Relaxed structures: NbSn2S3Se3

Hydrostatic pressure was applied to NbSn2S3Se3. The atoms and the lattice relaxed at each pressure.

NbSn2S3Se3 (R3), at 2 GPa, relaxed in r2SCAN+rVV10 (VASP):
{"group": "R3", "cell": {"a": 6.462, "c": 17.242}, "sites": [["Nb", "3a", 0, 0, 0.9774], ["S", "9b", 0.0064, 0.337, 0.5832], ["Se", "9b", 0.0019, 0.6981, 0.0868], ["Sn", "3a", 0, 0, 0.3387], ["Sn", "3a", 0, 0, 0.6738]]}

NbSn2S3Se3 (R3), at 2 GPa, relaxed in rev-vdW-DF2 (VASP):
{"group": "R3", "cell": {"a": 6.503, "c": 17.007}, "sites": [["Nb", "3a", 0, 0, 0.9758], ["S", "9b", 0.0095, 0.3386, 0.5811], ["Se", "9b", 0.003, 0.7044, 0.0888], ["Sn", "3a", 0, 0, 0.3393], ["Sn", "3a", 0, 0, 0.6753]]}

NbSn2S3Se3 (R3), at 4 GPa, relaxed in r2SCAN+rVV10 (VASP):
{"group": "R3", "cell": {"a": 6.419, "c": 16.795}, "sites": [["Nb", "3a", 0, 0, 0.0222], ["S", "9b", 0.0028, 0.3397, 0.7522], ["Se", "9b", 0.0309, 0.6693, 0.5776], ["Sn", "3a", 0, 0, 0.3262], ["Sn", "3a", 0, 0, 0.6621]]}

NbSn2S3Se3 (R3), at 4 GPa, relaxed in rev-vdW-DF2 (VASP):
{"group": "R3", "cell": {"a": 6.458, "c": 16.563}, "sites": [["Nb", "3a", 0, 0, 0.9765], ["S", "9b", 0.0097, 0.3376, 0.5789], ["Se", "9b", 0.004, 0.7035, 0.091], ["Sn", "3a", 0, 0, 0.3381], ["Sn", "3a", 0, 0, 0.6754]]}

NbSn2S3Se3 (R3), at 6 GPa, relaxed in r2SCAN+rVV10 (VASP):
{"group": "R3", "cell": {"a": 6.381, "c": 16.473}, "sites": [["Nb", "3a", 0, 0, 0.0216], ["S", "9b", 0.0022, 0.3397, 0.7538], ["Se", "9b", 0.0303, 0.6698, 0.5759], ["Sn", "3a", 0, 0, 0.3263], ["Sn", "3a", 0, 0, 0.6628]]}

NbSn2S3Se3 (R3), at 6 GPa, relaxed in rev-vdW-DF2 (VASP):
{"group": "R3", "cell": {"a": 6.416, "c": 16.247}, "sites": [["Nb", "3a", 0, 0, 0.0226], ["S", "9b", 0.0037, 0.3431, 0.756], ["Se", "9b", 0.0358, 0.6713, 0.5739], ["Sn", "3a", 0, 0, 0.3248], ["Sn", "3a", 0, 0, 0.6628]]}
